Computed properties of InLaGe2O7 (C2/m)

This crystal was derived from YScGe2O7 (C2) by replacing Y by In, then rearranging the Sc and In atoms into a pattern of space group C2, then replacing Sc by La.

How was it computed?
The geometry is from PBEsol (VASP, 520 eV cutoff) under symmetry constraints. Single-point runs followed with the hybrid HSE06 (VASP). Values from the machine-learned potential MACE-MPA-0 follow a separate relaxation.

Computing times, on virtual CPUs of a shared AMD EPYC server
Method | k-points | One run
PBEsol (VASP) | 4×3×3 | 5.4 min on 4 CPUs
r2SCAN (VASP) | 4×3×3 | 10 min on 4 CPUs
HSE06 (VASP) | 2×2×2 | 7.8 min on 16 CPUs
MACE-MPA-0 | n/a | 1.2 s on 1 CPU
One run is the wall time to compute the 22-atom cell from scratch, at fixed geometry with those k-points, plus any analysis of its bands, orbitals and charges, which differs between methods.

An atom moved by 1.0 Å as the cell relaxed, so its bonds may not be those that it was built with. Optical values are for the mean permittivity over polarisations, from direct transitions, broadened by 0.1 eV or more, and lack excitons, local fields and phonons. They have a k-mesh of their own (6×4×4), which can leave them a few per cent off. For HSE06 they come from the transitions of PBEsol, all moved by the difference between the direct gaps, which can jump by a few tenths of an eV where that gap changes its k-point or its bands. The onset of absorption is not the band gap. In tests on known crystals, it was typically 23% too low in PBEsol and 8% too low in r2SCAN, but 9% too high with the hybrid HSE06. In tests on transparent crystals, the index at 589 nm was typically 11% too high in PBEsol and 6% too high in r2SCAN, and 3 or 4% off with the hybrid HSE06.

What does the calculation predict?
Band gap (eV): PBEsol gives 2.74, HSE06 gives 4.59
Formation energy (eV/atom): PBEsol gives −2.199, MACE-MPA-0 gives −2.278
Volume per atom (Å³): PBEsol gives 13.87, MACE-MPA-0 gives 14.43
Onset of strong absorption (10 per μm), in eV: PBEsol gives 4.21, HSE06 gives 5.73
Reflectance at 589 nm (%): PBEsol gives 11.9, HSE06 gives 9.3
Refractive index at 589 nm: PBEsol gives 2.05, HSE06 gives 1.88

In PBEsol the gap is nearly direct; the valence edge is mainly O p; the conduction edge is mainly O s, In s and O p.

What is known of its stability?
At 0 K, MACE-MPA-0 finds almost no stiffness against one strain.

Where are the atoms?
The crystal is monoclinic, C2/m (No. 12), with a = 11.066 Å, b = 8.883 Å, c = 7.123 Å, β = 119.4°. Its sites are O 4i (0.1907, 0, 0.692), 4i (0.3726, 0, 0.483), 4i (0.1351, 0, 0.022), 8j (0.1204, 0.169, 0.339), 8j (0.3862, 0.160, 0.098); La 4h (0, 0.282, 1/2); In 4g (0, 0.193, 0); Ge 4i (0.2076, 0, 0.451), 4i (0.7187, 0, 0.016).